Mo3Co3Ni2 (Pmm2)

Mo3Co3Ni2 was derived from Mo3Co3Pt2 (Pmm2; itself made from Mo3Al by substitution) by replacing Pt by Ni.

The DFT code relaxed the cell in PBEsol, with the DFT code's soft PAW datasets, plane waves to 420 eV, Gaussian smearing of 0.1 eV. A copy was also relaxed with the machine-learned potential SevenNet-l3i5 and r2SCAN.

Computing times, on virtual CPUs of a shared AMD EPYC server
Method | k-points | One run
PBEsol | 7×7×7 | 1.8 min on 1 CPU
r2SCAN | 7×7×7 | 2 min on 1 CPU
SevenNet-l3i5 | n/a | under 1 s on 1 CPU
PBEsol+DMFT (w2dynamics) | 8×8×8 | not given
One run is the wall time to compute the 8-atom cell from scratch, at fixed geometry with those k-points, plus any analysis of its bands, orbitals and charges, which differs between methods. DMFT's k-points and times are for primitive cells, which can have fewer atoms, and one run covers its bands and all the iterations of its loop.

The density of states is a broadened average over interpolated bands, and can be 20% or more from the value at the Fermi level itself. The spins were started parallel, and another order may lie lower.

{"space_group": "Pmm2 (No. 25)", "abc_angstrom": [4.571, 4.706, 4.584], "angles": [90, 90, 90], "sites": [["Co", "1b", 0, 0.5, 0.7601], ["Co", "2e", 0.2487, 0, 0.4947], ["Mo", "1b", 0, 0.5, 0.2691], ["Mo", "2h", 0.5, 0.25, 0.9916], ["Ni", "1a", 0, 0, 0.9904], ["Ni", "1d", 0.5, 0.5, 0.5077]]}

At 0 K, PBEsol finds no imaginary vibration at the zone centre, though SevenNet-l3i5 finds it unstable, with imaginary vibration at the zone centre (down to 71i cm⁻¹). In PBEsol it is unstable against its elements.

Formation energy (eV/atom): PBEsol gives 0.118, SevenNet-l3i5 gives 0.089
Spin moment per atom (μB): PBEsol gives 0.46, r2SCAN gives 0.63
Volume per atom (Å³): PBEsol gives 12.33, SevenNet-l3i5 gives 12.72
Bulk modulus (GPa): PBEsol gives 247
Density of states at E_F (states/eV per atom): PBEsol gives 1.08, r2SCAN gives 0.77
Shear modulus (GPa): PBEsol gives 73

It has no band gap in PBEsol, and the states at the Fermi level are mainly Co d and Mo d. The hybrid HSE06 in a DFT program has no result, as its electronic state failed the program's own checks. Dynamical mean-field theory (PBEsol+DMFT in w2dynamics; U = 7.3 eV and J = 0.88 eV on Co d; U = 3.2 eV and J = 0.53 eV on Mo d; U = 8.5 eV and J = 0.93 eV on Ni d) describes the paramagnet at 600 K. Such results depend on U and J. The paramagnet is a Fermi liquid. It has a mass enhancement of 2.0 and unscreened d moments of up to 0.8 μB.